Relaxed structures: Y3PdAuAgIn3

One point defect at a time was put into Y3PdAuAgIn3: In-on-Y antisite; Y-on-In antisite. The perfect cell has 27 atoms. Its lattice was held, and the atoms relaxed.

A neutral In-on-Y antisite in Y3PdAuAgIn3 (P3), 27-atom cell, relaxed in r2SCAN:
27
Lattice="-3.927 6.8018 3.7824 -3.927 -6.8018 3.7824 7.854 0 3.7824" pbc="T T T"
In -1.841 -2.245 1.89
Pd -0.011 -0.008 1.91
In -1.027 2.739 1.897
In 2.824 -0.449 1.97
Y -2.382 -5.061 3.79
Y -2.296 0.478 3.776
Y 5.619 0.477 3.767
Y 1.498 1.777 3.796
Y -3.178 4.587 3.76
Y 0.703 -2.221 3.858
Ag -0.035 4.528 3.868
In 2.931 -4.142 5.586
In 2.899 -0.431 5.568
Au 3.949 2.31 5.624
In 2.144 4.551 5.621
Au -0.015 -4.522 5.71
In -1.883 -2.25 5.724
In -4.978 -0.485 5.693
Pd -0.011 -0.023 5.745
Au -3.929 2.282 5.699
In -1.048 2.665 5.741
Ag 3.857 -2.265 7.494
In 0.815 -2.133 7.529
Y 1.628 1.728 7.545
Ag 0.029 4.517 7.538
Y -2.354 0.435 7.584
Pd 0.022 -0.038 9.376

A neutral In-on-Y antisite in Y3PdAuAgIn3 (P3), 27-atom cell, relaxed in PBEsol:
27
Lattice="-3.893 6.7428 3.7352 -3.893 -6.7428 3.7352 7.786 0 3.7352" pbc="T T T"
In -1.809 -2.227 1.875
In 2.805 -0.446 1.94
Pd -0.007 -0.012 1.885
In -1.019 2.703 1.861
Y -2.359 -5.021 3.741
Y -2.271 0.476 3.73
Y 5.568 0.455 3.721
Y 1.477 1.76 3.748
Y -3.151 4.55 3.703
Y 0.709 -2.197 3.813
Ag -0.043 4.49 3.799
In 2.898 -4.113 5.535
In 2.868 -0.416 5.52
Au 3.912 2.29 5.538
In 2.111 4.511 5.549
In -1.859 -2.231 5.646
In -4.936 -0.468 5.608
Au -3.892 2.266 5.627
Au -0.015 -4.483 5.651
Pd -0.012 -0.019 5.68
In -1.04 2.648 5.667
Ag 3.839 -2.245 7.404
In 0.809 -2.134 7.437
Y -2.338 0.432 7.488
Y 1.604 1.731 7.453
Ag 0.025 4.481 7.464
Pd 0.019 -0.039 9.25

A neutral Y-on-In antisite in Y3PdAuAgIn3 (P3), 27-atom cell, relaxed in r2SCAN:
27
Lattice="-3.927 6.8018 3.7824 -3.927 -6.8018 3.7824 7.854 0 3.7824" pbc="T T T"
In 2.845 -0.429 1.744
In -1.764 -2.215 1.776
Pd -0.002 0.064 1.818
Y -2.428 -4.996 3.746
Y -2.152 0.505 3.745
Y 0.731 -2.135 3.769
Ag 3.838 -2.097 3.845
Y 5.512 0.532 3.779
Y 1.574 1.694 3.802
Y -3.132 4.515 3.843
Ag 0.091 4.397 3.942
In 2.832 -4.124 5.538
Au -0.049 -4.515 5.588
In -4.939 -3.989 5.639
In -1.917 -2.226 5.612
Y -4.878 -0.624 5.621
Pd 0.002 0.001 5.747
Au -3.924 2.171 5.69
Au 3.916 2.256 5.748
In 2.811 -0.405 5.846
In -1.065 2.716 5.84
In 2.111 4.58 5.852
Ag 3.974 -2.363 7.325
Y 0.632 -2.325 7.536
Y -2.259 0.382 7.614
Y 1.498 1.869 7.593
Pd 0.07 -0.04 9.46

A neutral Y-on-In antisite in Y3PdAuAgIn3 (P3), 27-atom cell, relaxed in PBEsol:
27
Lattice="-3.893 6.7428 3.7352 -3.893 -6.7428 3.7352 7.786 0 3.7352" pbc="T T T"
In 2.817 -0.414 1.736
In -1.751 -2.198 1.754
Pd -0.002 0.061 1.794
In -1.006 2.781 1.845
Y -2.418 -4.945 3.705
Y 0.726 -2.112 3.723
Y -2.14 0.483 3.702
Y 5.466 0.525 3.731
Ag 3.814 -2.094 3.776
Y 1.554 1.692 3.754
Y -3.093 4.481 3.8
Ag 0.083 4.37 3.903
Au -0.046 -4.477 5.504
In 2.809 -4.09 5.465
In -1.897 -2.213 5.552
Y -4.847 -0.602 5.557
Au -3.896 2.166 5.625
Pd 0.001 -0.005 5.678
Au 3.891 2.237 5.686
In 2.793 -0.399 5.751
In -1.065 2.674 5.76
In 2.114 4.535 5.771
Ag 3.932 -2.336 7.245
Y 0.645 -2.308 7.437
Y -2.244 0.366 7.519
Y 1.482 1.852 7.485
Pd 0.064 -0.033 9.341
